Relaxed structures: CuTl2PbN6O12

One point defect at a time was put into CuTl2PbN6O12: Cu-on-Tl antisite; N interstitial. The perfect cell has 44 atoms. Its lattice was held, and the atoms relaxed.

CuTl2PbN6O12 (Fmmm), spin-polarized, relaxed in PBEsol:
{"group": "Fmmm", "cell": {"a": 10.644, "b": 10.644, "c": 10.644}, "sites": [["Cu", "4b", 0, 0, 0.5], ["N", "8g", 0.1987, 0, 0.5], ["N", "8h", 0, 0.1995, 0.5], ["N", "8i", 0, 0, 0.3015], ["O", "16m", 0, 0.2399, 0.1002], ["O", "16n", 0.1002, 0, 0.2409], ["O", "16o", 0.2408, 0.1002, 0], ["Pb", "4a", 0, 0, 0], ["Tl", "8f", 0.25, 0.25, 0.25]]}

A neutral Cu-on-Tl antisite in CuTl2PbN6O12 (Fmmm), 44-atom cell, spin-polarized, relaxed in PBEsol:
44
Lattice="-5.322 0 5.322 -5.322 0 -5.322 0 -10.644 0" pbc="T T T"
O -5.383 -8.149 -4.348
O -5.393 -2.61 -4.238
N -5.209 -5.568 -3.262
O -4.075 -5.163 -2.823
O -6.426 -10.603 -2.719
O -4.298 -10.462 -2.739
O -6.206 -5.333 -2.551
Tl -7.927 -2.539 -2.634
N -5.351 -10.531 -2.091
Cu -3.994 -3.887 -1.418
O -5.198 -2.455 -1.183
O -5.354 -7.793 -1.067
O -2.379 -4.114 -0.435
O -2.638 -9.52 -0.053
Cu -10.561 -5.331 -0.065
N -8.52 -5.345 -0.079
N -1.926 -5.225 -0.054
O -7.864 -4.3 -0.143
O -8.1 -0.984 -0.127
N -7.462 -10.576 -0.005
Cu -5.331 -10.572 0.021
N -3.263 -10.602 0.002
N -5.408 -8.455 -0.011
O -7.898 -6.428 0.004
O -2.69 -6.2 0.02
N -10.508 -3.234 0.032
N -5.442 -2.038 0.011
O -8.102 -9.509 0.099
O -2.619 -1.01 0.072
Pb -5.478 -5.434 0.155
O -5.082 -2.765 0.944
O -5.331 -7.815 1.064
N -5.325 -10.584 2.095
Tl -2.53 -7.856 2.506
O -6.354 -5.472 2.523
O -4.226 -5.352 2.472
Tl -8.009 -8.082 2.632
O -6.383 -10.498 2.732
O -4.258 -0.057 2.728
N -5.275 -5.42 3.147
O -5.257 -8.13 4.169
O -5.036 -2.595 4.3
N -5.301 -7.497 5.236
Pb -5.318 -0.05 5.306

A neutral Cu-on-Tl antisite in CuTl2PbN6O12 (Fmmm), 44-atom cell, spin-polarized, relaxed in r2SCAN:
44
Lattice="-5.3398 0 5.3398 -5.3398 0 -5.3398 0 -10.6796 0" pbc="T T T"
O -5.382 -8.181 -4.372
O -5.375 -2.617 -4.237
N -5.248 -5.579 -3.223
O -4.098 -5.224 -2.781
O -6.448 -10.634 -2.717
O -4.321 -10.52 -2.731
Tl -2.708 -8.054 -2.693
Tl -7.933 -2.594 -2.656
O -6.234 -5.259 -2.538
N -5.373 -10.582 -2.087
Cu -3.968 -3.863 -1.426
O -5.251 -2.491 -1.159
O -5.361 -7.777 -1.084
O -2.367 -4.142 -0.403
N -8.562 -5.362 -0.061
N -1.907 -5.262 -0.068
O -7.914 -4.314 -0.103
O -8.132 -0.96 -0.124
N -3.295 -10.667 -0.016
N -7.479 -10.597 -0.024
Cu -5.364 -10.617 -0.001
O -2.669 -9.588 -0.049
N -5.388 -8.444 -0.033
O -7.936 -6.442 0
O -2.668 -6.235 0
Cu -10.584 -5.354 -0.04
N -5.506 -2.101 0.043
O -2.655 -1.04 0.029
O -8.103 -9.52 0.05
N -10.532 -3.251 0.053
Pb -5.491 -5.428 0.153
O -5.321 -7.804 1.042
O -5.072 -2.813 0.954
N -5.348 -10.619 2.063
O -6.363 -5.459 2.515
O -4.238 -5.362 2.463
Tl -2.599 -7.967 2.562
O -6.405 -10.557 2.698
O -4.278 -0.023 2.695
N -5.285 -5.404 3.14
O -5.29 -8.137 4.182
O -5.06 -2.619 4.334
N -5.313 -7.516 5.258
Pb -5.337 -0.056 5.308
